Relaxed structures: FeCo2O4

The amount of Mn in FeCo2O4 was varied, by putting it in place of one Co atom (4-fold site) in cells of 28 and 14 atoms. In each cell the atoms and the lattice relaxed.

FeCo2O4 (Imma), spin-polarized, relaxed in r2SCAN (VASP):
{"group": "Imma", "cell": {"a": 5.787, "b": 5.859, "c": 8.255}, "sites": [["Co", "4d", 0.25, 0.25, 0.75], ["Co", "4e", 0, 0.25, 0.3745], ["Fe", "4a", 0, 0, 0], ["O", "8h", 0, 0.0296, 0.7545], ["O", "8i", 0.2357, 0.25, 0.9828]]}

FeCo2O4 (Imma), spin-polarized, relaxed in PBEsol (Quantum ESPRESSO) (doubtful):
{"group": "Imma", "cell": {"a": 5.608, "b": 5.678, "c": 8.051}, "sites": [["Co", "4b", 0, 0, 0.5], ["Co", "4e", 0, 0.25, 0.1224], ["Fe", "4d", 0.25, 0.25, 0.75], ["O", "8h", 0, 0.021, 0.7373], ["O", "8i", 0.2259, 0.25, 0.5137]]}

Mn substituting for Co (4-fold site) in FeCo2O4 (Imma), 12.5% Mn, spin-polarized, relaxed in r2SCAN (VASP):
28
Lattice="0 5.8841 0 5.8069 0 0 0 0 -8.2836" pbc="T T T"
Fe 0 2.95 -8.279
Fe 0 5.876 -8.279
O 1.336 1.471 -8.103
O 4.471 1.471 -8.103
Co 2.903 4.413 -7.244
O 0 0.176 -6.235
O 2.903 0.176 -6.177
Co 1.445 1.471 -6.196
Co 4.362 1.471 -6.196
O 0 2.766 -6.235
O 2.903 2.766 -6.177
Co 0 4.413 -5.181
O 1.54 1.471 -4.272
O 4.266 1.471 -4.272
Fe 2.903 2.945 -4.162
Fe 2.903 5.881 -4.162
O 1.532 4.413 -4.009
O 4.275 4.413 -4.009
Co 0 1.471 -3.101
O 2.903 3.152 -2.147
Co 1.45 4.413 -2.086
Co 4.357 4.413 -2.086
O 2.903 5.674 -2.147
O 0 3.112 -2.026
O 0 5.714 -2.026
Mn 2.903 1.471 -1.05
O 1.371 4.413 -0.146
O 4.436 4.413 -0.146

Mn substituting for Co (4-fold site) in FeCo2O4 (Imma), 12.5% Mn, spin-polarized, relaxed in PBEsol (Quantum ESPRESSO) (doubtful):
28
Lattice="0 5.6074 0 5.7099 0 0 0 0 -8.0956" pbc="T T T"
Fe 0 2.841 -8.078
Fe 0 5.57 -8.078
O 1.264 1.402 -7.958
O 4.446 1.402 -7.958
Co 2.855 4.206 -7.063
O 0 0.128 -6.171
O 0 2.676 -6.171
Co 1.42 1.402 -6.062
Co 4.29 1.402 -6.062
O 2.855 0.141 -5.97
O 2.855 2.662 -5.97
Co 0 4.206 -5.068
O 1.558 1.402 -4.152
O 4.152 1.402 -4.152
Fe 2.855 2.818 -4.071
Fe 2.855 5.593 -4.071
O 1.541 4.206 -3.951
O 4.169 4.206 -3.951
Co 0 1.402 -3.025
O 2.855 2.956 -2.168
O 2.855 5.455 -2.168
Co 1.425 4.206 -2.037
Co 4.285 4.206 -2.037
O 0 2.94 -1.903
O 0 5.471 -1.903
Mn 2.855 1.402 -0.998
O 1.328 4.206 -0.118
O 4.381 4.206 -0.118

Mn substituting for Co (4-fold site) in FeCo2O4 (Imma), 25% Mn, spin-polarized, relaxed in r2SCAN (VASP):
14
Lattice="0 -5.9162 0 -2.9124 -2.9581 -4.1503 2.9124 -2.9581 -4.1503" pbc="T T T"
O 0 -9.089 -6.285
O 0 -5.702 -6.285
Co -1.451 -4.437 -6.224
Co 1.451 -4.437 -6.224
Mn 0 -7.395 -5.212
O -1.544 -4.437 -4.282
O 1.544 -4.437 -4.282
O -1.569 -7.395 -3.984
O 1.569 -7.395 -3.984
Co 0 -4.437 -3.102
O 0 -6.091 -2.032
O 0 -2.784 -2.032
Fe 0 -5.92 -0.013
Fe 0 -2.954 -0.013

Mn substituting for Co (4-fold site) in FeCo2O4 (Imma), 25% Mn, spin-polarized, relaxed in PBEsol (Quantum ESPRESSO) (doubtful):
14
Lattice="0 -5.6095 0 -2.8719 -2.8047 -4.0645 2.8719 -2.8047 -4.0645" pbc="T T T"
O 0 -8.557 -6.224
O 0 -5.467 -6.224
Co -1.429 -9.817 -6.104
Co 1.429 -9.817 -6.104
Mn 0 -7.012 -5.05
O -1.542 -4.207 -4.186
O 1.542 -4.207 -4.186
O -1.601 -7.012 -3.94
O 1.601 -7.012 -3.94
Co 0 -4.207 -3.032
O 0 -5.755 -1.921
O 0 -2.659 -1.921
Fe 0 -2.772 -0.004
Fe 0 -0.033 -0.004
